Computed properties of Ca2CuNiO6 (P4/mmm)

Ca2CuNiO6 was built from Ca2MnCoO6 (P4/mmm; itself made from SrFeO3 by substitution) by replacing Co by Ni, then replacing Mn by Cu.

VASP relaxed the cell in PBEsol, with PBE PAW potentials (O, Ca_sv, Ni, Cu), a 520 eV cutoff, Gaussian smearing of 0.1 eV. A copy was also relaxed with the machine-learned potential SevenNet-l3i5.

Computing times, on virtual CPUs of a shared server
Method | k-points | One run
PBEsol (VASP) | 8×8×4 | 4.5 min on 2 CPUs
SevenNet-l3i5 | n/a | under 1 s on 1 CPU
One run is the wall time to compute the 10-atom cell from scratch, at fixed geometry with those k-points, plus any analysis of its bands, orbitals and charges, which differs between methods.

A machine-learned potential finds that this structure, once disturbed, distorts and gains at least 63 meV per atom. The density of states is a broadened average over interpolated bands, and can be 20% or more from the value at the Fermi level itself. PBEsol often misses the gap of magnetic compounds like this one. The spins were started parallel, and another order may lie lower.

data_Ca2CuNiO6
_symmetry_space_group_name_H-M 'P4/mmm'
_symmetry_Int_Tables_number 123
_cell_length_a 3.72
_cell_length_b 3.72
_cell_length_c 7.52
_cell_angle_alpha 90
_cell_angle_beta 90
_cell_angle_gamma 90
loop_
_atom_site_label
_atom_site_fract_x
_atom_site_fract_y
_atom_site_fract_z
O1 0.5 0.5 0.2536
O2 0 0.5 0
O3 0 0.5 0.5
Ca1 0 0 0.2457
Cu1 0.5 0.5 0
Ni1 0.5 0.5 0.5

At 0 K, SevenNet-l3i5 finds it unstable, with imaginary vibration at the zone centre (down to 85i cm⁻¹).

Property | Method and value
Formation energy (eV/atom) | PBEsol gives −1.490
Spin moment per atom (μB) | PBEsol gives 0.14
Volume per atom (Å³) | PBEsol gives 10.41, SevenNet-l3i5 gives 10.96
Density of states at E_F (states/eV per atom) | PBEsol gives 0.87

It has no band gap in PBEsol, and the states at the Fermi level are mainly O p and Ni d.